Relaxed structures: Pt2Ni3Al5

Films of Pt2Ni3Al5 with (110) faces were cut to different thicknesses. Each has the bulk's composition, and bare surfaces. Indices refer to the conventional cell of the ordered crystal (P2/m). On the cubic axes of the simpler crystal in which Ni and Pt aren't told apart, (110) is of the type {521}. The in-plane lattice was held at the bulk's, and all atoms relaxed.

The (110) surface of Pt2Ni3Al5 (P2/m), 5.4 Å film, relaxed in r2SCAN:
20
Lattice="6.5743 0.0003 0 -0.0966 7.1685 0 0 0 17.9497" pbc="T T F"
Al 4.697 0.076 6.75
Ni 1.431 3.686 6.821
Pt 3.883 2.392 7.147
Al 0.424 5.93 7.081
Al 3.354 4.8 7.669
Ni 6.553 1.149 7.778
Al 5.912 3.608 7.984
Pt 2.401 7.111 7.951
Al 1.911 2.404 8.672
Ni 5.221 6.045 8.805
Ni 1.257 4.876 9.145
Al 4.664 1.348 9.278
Al 0.663 0.145 9.966
Pt 4.077 3.81 9.998
Ni 0.022 2.604 10.172
Al 3.124 6.121 10.281
Pt 2.692 1.361 10.802
Al 6.054 4.991 10.869
Ni 5.143 0.066 11.129
Al 1.877 3.677 11.199

The (110) surface of Pt2Ni3Al5 (P2/m), 5.4 Å film, relaxed in PBEsol:
20
Lattice="6.5684 0.0001 0 -0.0967 7.1614 0 0 0 17.9497" pbc="T T F"
Al 4.689 0.077 6.745
Ni 1.434 3.676 6.827
Pt 3.863 2.391 7.146
Al 0.435 5.921 7.079
Al 3.35 4.808 7.656
Ni -0.013 1.142 7.781
Al 5.905 3.599 7.971
Pt 2.396 7.118 7.974
Al 1.905 2.408 8.684
Ni 5.216 6.033 8.8
Ni 1.256 4.877 9.15
Al 4.663 1.341 9.266
Al 0.663 0.15 9.979
Pt 4.076 3.792 9.975
Ni 0.013 2.607 10.169
Al 3.122 6.102 10.293
Pt 2.705 1.358 10.803
Al 6.037 4.989 10.871
Ni 5.134 0.073 11.123
Al 1.88 3.671 11.205

The (110) surface of Pt2Ni3Al5 (P2/m), 8.2 Å film, relaxed in r2SCAN:
30
Lattice="6.5743 0.0003 0 -0.0966 7.1685 0 0 0 20.6675" pbc="T T F"
Al 4.749 0.066 6.675
Ni 1.375 3.635 6.778
Al 0.507 5.921 7.092
Pt 3.951 2.365 7.167
Al 3.284 4.813 7.475
Ni 0.017 1.164 7.718
Al 5.938 3.598 8.045
Pt 2.489 7.126 8.067
Al 1.899 2.434 8.674
Ni 5.171 5.99 8.763
Ni 1.273 4.852 9.25
Al 4.712 1.222 9.283
Al 0.603 0.058 9.798
Pt 3.949 3.711 9.811
Ni 0 2.501 10.334
Al 3.239 6.086 10.334
Pt 2.626 1.292 10.857
Al 5.972 4.945 10.87
Ni 5.302 0.152 11.418
Al 1.863 3.781 11.384
Ni 1.306 6.182 11.904
Al 4.675 2.569 11.994
Al 0.637 1.405 12.623
Pt 3.989 5.046 12.6
Ni -0.017 3.839 12.949
Al 3.29 0.19 13.193
Pt 2.624 2.638 13.501
Al 5.971 6.251 13.575
Ni 5.199 1.368 13.889
Al 1.825 4.937 13.992

The (110) surface of Pt2Ni3Al5 (P2/m), 8.2 Å film, relaxed in PBEsol:
30
Lattice="6.5684 0.0001 0 -0.0967 7.1614 0 0 0 20.6675" pbc="T T F"
Al 4.74 0.075 6.672
Ni 1.385 3.635 6.789
Al 0.512 5.922 7.091
Pt 3.935 2.367 7.182
Al 3.294 4.823 7.462
Ni 0.016 1.168 7.727
Al 5.934 3.598 8.04
Pt 2.484 7.135 8.081
Al 1.891 2.436 8.686
Ni 5.165 5.984 8.765
Ni 1.283 4.858 9.245
Al 4.706 1.22 9.291
Al 0.598 0.06 9.805
Pt 3.947 3.707 9.804
Ni 0 2.499 10.334
Al 3.236 6.08 10.334
Pt 2.621 1.291 10.863
Al 5.97 4.938 10.863
Ni 5.285 0.14 11.422
Al 1.862 3.778 11.376
Ni 1.307 6.176 11.903
Al 4.677 2.563 11.982
Al 0.634 1.4 12.628
Pt 3.988 5.025 12.586
Ni -0.016 3.83 12.94
Al 3.274 0.176 13.205
Pt 2.633 2.631 13.486
Al 5.96 6.237 13.577
Ni 5.183 1.363 13.878
Al 1.828 4.923 13.995

The (110) surface of Pt2Ni3Al5 (P2/m), 10.9 Å film, relaxed in r2SCAN:
40
Lattice="6.5743 0.0003 0 -0.0966 7.1685 0 0 0 23.3854" pbc="T T F"
Al 4.751 0.057 6.69
Ni 1.382 3.622 6.778
Al 0.494 5.903 7.09
Pt 3.949 2.355 7.17
Al 3.287 4.801 7.488
Ni 0.021 1.157 7.721
Al 5.937 3.591 8.029
Pt 2.468 7.121 8.02
Al 1.913 2.428 8.676
Ni 5.172 5.992 8.791
Ni 1.266 4.849 9.245
Al 4.72 1.224 9.288
Al 0.614 0.058 9.809
Pt 3.98 3.711 9.819
Ni 0.027 2.532 10.309
Al 3.178 6.107 10.265
Pt 2.646 1.341 10.899
Al 6.002 4.924 10.892
Ni 5.258 0.065 11.418
Al 1.84 3.797 11.395
Al 4.734 2.457 11.99
Ni 1.317 6.189 11.967
Al 0.572 1.33 12.494
Pt 3.928 4.912 12.486
Al 3.396 0.147 13.12
Ni -0.027 3.721 13.076
Pt 2.594 2.543 13.566
Al 5.961 6.196 13.577
Ni 5.308 1.405 14.14
Al 1.855 5.03 14.098
Ni 1.403 0.262 14.594
Al 4.661 3.826 14.709
Al 0.637 2.662 15.356
Pt 4.01 6.302 15.366
Ni -0.02 5.097 15.665
Al 3.288 1.453 15.897
Pt 2.626 3.899 16.216
Al 6.081 0.351 16.296
Ni 5.193 2.632 16.608
Al 1.824 6.197 16.695

The (110) surface of Pt2Ni3Al5 (P2/m), 10.9 Å film, relaxed in PBEsol:
40
Lattice="6.5684 0.0001 0 -0.0967 7.1614 0 0 0 23.3854" pbc="T T F"
Al 4.744 0.064 6.688
Ni 1.389 3.622 6.793
Al 0.496 5.905 7.087
Pt 3.933 2.357 7.185
Al 3.296 4.809 7.482
Ni 0.022 1.165 7.726
Al 5.93 3.593 8.027
Pt 2.462 7.128 8.031
Al 1.907 2.429 8.691
Ni 5.167 5.983 8.798
Ni 1.27 4.852 9.244
Al 4.715 1.222 9.294
Al 0.611 0.061 9.812
Pt 3.977 3.704 9.823
Ni 0.024 2.534 10.313
Al 3.177 6.102 10.264
Pt 2.644 1.342 10.907
Al 6 4.919 10.89
Ni 5.247 0.058 11.423
Al 1.839 3.794 11.394
Al 4.73 2.453 11.992
Ni 1.321 6.189 11.962
Al 0.569 1.328 12.495
Pt 3.925 4.906 12.478
Al 3.392 0.145 13.121
Ni -0.024 3.713 13.073
Pt 2.592 2.543 13.563
Al 5.958 6.186 13.573
Ni 5.298 1.395 14.142
Al 1.853 5.026 14.092
Ni 1.402 0.265 14.588
Al 4.662 3.819 14.695
Al 0.638 2.655 15.358
Pt 4.01 6.281 15.354
Ni -0.022 5.083 15.659
Al 3.273 1.439 15.904
Pt 2.636 3.891 16.201
Al 6.073 0.343 16.299
Ni 5.18 2.626 16.592
Al 1.825 6.184 16.698
